Sn3S2Se4 (R3)

The starting structure is that of SnSe2 (P-3m1), with 1/3 of the Se replaced by S in one ordered arrangement.

How was it computed?
PBE+D3(BJ): plane-wave DFT (VASP), gave the structure
HSE06@PBE: hybrid DFT (GPAW), at the PBE+D3(BJ) geometry
PET-OMat-S+D3(BJ): machine-learned potential, relaxed for itself

Computing times, on virtual CPUs of a shared server
Method | k-points | One run
PBE+D3(BJ) (VASP) | 5×5×5 | not given
r2SCAN (VASP) | 5×5×5 | not given
HSE06@PBE (GPAW) | 3×3×3 | 3.7 min on 2 CPUs
PET-OMat-S+D3(BJ) | n/a | under 1 s on 1 CPU
One run is the wall time to compute the 9-atom cell from scratch, at fixed geometry with those k-points, plus any analysis of its bands, orbitals and charges, which differs between methods.

The HSE06@PBE k-mesh misses a band edge, which was reached by a step of 0.32 eV along the PBE+D3(BJ) bands. The formation energy's elemental references include the S8 molecule.

Where are the atoms?
The crystal is trigonal (R3). Its primitive cell in extended XYZ format, in Å:
9
Lattice="3.2757 1.8912 5.9479 -3.2757 1.8912 5.9479 0 -3.7824 5.9479" pbc="T T T"
S 0 0 10.406
S 0 0 16.358
Se -2.173 -0.007 7.521
Se 1.08 1.885 7.521
Se 0 0 4.305
Se 1.092 -1.878 7.521
Sn -1.106 -1.869 11.863
Sn 2.171 -0.023 11.863
Sn -1.065 1.892 11.863

What does the calculation predict?
Property | PBE+D3(BJ) | HSE06@PBE | PET-OMat-S+D3(BJ)
Band gap (eV) | 0.59 | 1.26 | n/a
Formation energy (eV/atom) | −0.415 | n/a | −0.428
Volume per atom (Å³) | 24.57 | n/a | 24.74
Bulk modulus (GPa) | n/a | n/a | 34

In PBE+D3(BJ) the gap is indirect; the valence edge is mainly Se p and S p; the conduction edge is mainly Sn s and Se p.

What is known of its stability?
At 0 K, PET-OMat-S+D3(BJ) finds no imaginary vibration in a supercell of 72 atoms.